Relaxed structures: BaCu2Ga5

In BaCu2Ga5, one Cu atom in 8 was replaced by Co or Ni. All runs used one cell of 32 atoms, in which the atoms and the lattice relaxed.

Co substituting for Cu in BaCu2Ga5 (Immm), 1 in 8, relaxed in r2SCAN:
{"group": "Fmm2", "cell": {"a": 8.31, "b": 14.185, "c": 20.217}, "sites": [["Ba", "8c", 0, 0.25, 0.9992], ["Ba", "8d", 0.2499, 0, 0.7501], ["Co", "4a", 0, 0, 0.3893], ["Cu", "4a", 0, 0, 0.1159], ["Cu", "4a", 0, 0, 0.6173], ["Cu", "4a", 0, 0, 0.8818], ["Cu", "8b", 0.25, 0.25, 0.1332], ["Cu", "8b", 0.25, 0.25, 0.3668], ["Ga", "4a", 0, 0, 0.501], ["Ga", "4a", 0, 0, 0.9982], ["Ga", "8b", 0.25, 0.25, 0.2503], ["Ga", "8c", 0, 0.1501, 0.3318], ["Ga", "8c", 0, 0.1562, 0.1712], ["Ga", "8c", 0, 0.1567, 0.672], ["Ga", "8c", 0, 0.1583, 0.8287], ["Ga", "16e", 0.2441, 0.0923, 0.4196], ["Ga", "16e", 0.2489, 0.0937, 0.0779]]}

Co substituting for Cu in BaCu2Ga5 (Immm), 1 in 8, relaxed in PBEsol:
{"group": "Fmm2", "cell": {"a": 8.244, "b": 14.115, "c": 19.977}, "sites": [["Ba", "8c", 0, 0.2499, 0.9991], ["Ba", "8d", 0.2498, 0, 0.7502], ["Co", "4a", 0, 0, 0.3881], ["Cu", "4a", 0, 0, 0.1168], ["Cu", "4a", 0, 0, 0.6185], ["Cu", "4a", 0, 0, 0.8806], ["Cu", "8b", 0.25, 0.25, 0.1322], ["Cu", "8b", 0.25, 0.25, 0.368], ["Ga", "4a", 0, 0, 0.5012], ["Ga", "4a", 0, 0, 0.9981], ["Ga", "8b", 0.25, 0.25, 0.2504], ["Ga", "8c", 0, 0.1498, 0.3299], ["Ga", "8c", 0, 0.1555, 0.1725], ["Ga", "8c", 0, 0.1561, 0.6731], ["Ga", "8c", 0, 0.1577, 0.8277], ["Ga", "16e", 0.2439, 0.0929, 0.4207], ["Ga", "16e", 0.2491, 0.0944, 0.0768]]}

Co substituting for Cu in BaCu2Ga5 (Immm), 1 in 8, relaxed in HSE06:
{"group": "Fmm2", "cell": {"a": 8.341, "b": 14.344, "c": 20.208}, "sites": [["Ba", "8c", 0, 0.2498, 0.999], ["Ba", "8d", 0.2497, 0, 0.2504], ["Co", "4a", 0, 0, 0.389], ["Cu", "4a", 0, 0, 0.1169], ["Cu", "4a", 0, 0, 0.6188], ["Cu", "4a", 0, 0, 0.8799], ["Cu", "8b", 0.25, 0.25, 0.1317], ["Cu", "8b", 0.25, 0.25, 0.3685], ["Ga", "4a", 0, 0, 0.5009], ["Ga", "4a", 0, 0, 0.9976], ["Ga", "8b", 0.25, 0.25, 0.2504], ["Ga", "8c", 0, 0.1491, 0.331], ["Ga", "8c", 0, 0.1563, 0.1726], ["Ga", "8c", 0, 0.1567, 0.6732], ["Ga", "8c", 0, 0.1585, 0.8276], ["Ga", "16e", 0.2425, 0.0919, 0.4205], ["Ga", "16e", 0.2487, 0.0936, 0.0766]]}

Ni substituting for Cu in BaCu2Ga5 (Immm), 1 in 8, relaxed in r2SCAN:
{"group": "Fmm2", "cell": {"a": 8.319, "b": 14.195, "c": 20.182}, "sites": [["Ba", "8c", 0, 0.2495, 0.4995], ["Ba", "8d", 0.2495, 0, 0.7501], ["Cu", "4a", 0, 0, 0.1176], ["Cu", "4a", 0, 0, 0.3818], ["Cu", "4a", 0, 0, 0.616], ["Cu", "8b", 0.25, 0.25, 0.1329], ["Cu", "8b", 0.25, 0.25, 0.367], ["Ga", "4a", 0, 0, 0.0008], ["Ga", "4a", 0, 0, 0.4986], ["Ga", "8b", 0.25, 0.25, 0.2501], ["Ga", "8c", 0, 0.1524, 0.8309], ["Ga", "8c", 0, 0.1562, 0.6717], ["Ga", "8c", 0, 0.1567, 0.1725], ["Ga", "8c", 0, 0.1576, 0.3279], ["Ga", "16e", 0.2461, 0.0927, 0.9205], ["Ga", "16e", 0.25, 0.0936, 0.5776], ["Ni", "4a", 0, 0, 0.8876]]}

Ni substituting for Cu in BaCu2Ga5 (Immm), 1 in 8, relaxed in PBEsol:
{"group": "Fmm2", "cell": {"a": 8.254, "b": 14.125, "c": 19.95}, "sites": [["Ba", "8c", 0, 0.2495, 0.9995], ["Ba", "8d", 0.2496, 0, 0.2502], ["Cu", "4a", 0, 0, 0.1169], ["Cu", "4a", 0, 0, 0.6186], ["Cu", "4a", 0, 0, 0.8808], ["Cu", "8b", 0.25, 0.25, 0.132], ["Cu", "8b", 0.25, 0.25, 0.3681], ["Ga", "4a", 0, 0, 0.5009], ["Ga", "4a", 0, 0, 0.9986], ["Ga", "8b", 0.25, 0.25, 0.2502], ["Ga", "8c", 0, 0.152, 0.3293], ["Ga", "8c", 0, 0.1556, 0.1729], ["Ga", "8c", 0, 0.1561, 0.6734], ["Ga", "8c", 0, 0.157, 0.8271], ["Ga", "16e", 0.2461, 0.0932, 0.4215], ["Ga", "16e", 0.25, 0.0943, 0.0766], ["Ni", "4a", 0, 0, 0.3864]]}

Ni substituting for Cu in BaCu2Ga5 (Immm), 1 in 8, relaxed in HSE06:
{"group": "Fmm2", "cell": {"a": 8.35, "b": 14.363, "c": 20.199}, "sites": [["Ba", "8c", 0, 0.2491, 0.4994], ["Ba", "8d", 0.2494, 0, 0.7502], ["Cu", "4a", 0, 0, 0.119], ["Cu", "4a", 0, 0, 0.3803], ["Cu", "4a", 0, 0, 0.617], ["Cu", "8b", 0.25, 0.25, 0.1315], ["Cu", "8b", 0.25, 0.25, 0.3686], ["Ga", "4a", 0, 0, 0.0008], ["Ga", "4a", 0, 0, 0.4982], ["Ga", "8b", 0.25, 0.25, 0.2502], ["Ga", "8c", 0, 0.1519, 0.83], ["Ga", "8c", 0, 0.1563, 0.673], ["Ga", "8c", 0, 0.1569, 0.1736], ["Ga", "8c", 0, 0.1579, 0.3268], ["Ga", "16e", 0.2451, 0.0924, 0.9213], ["Ga", "16e", 0.2497, 0.0935, 0.0764], ["Ni", "4a", 0, 0, 0.8871]]}
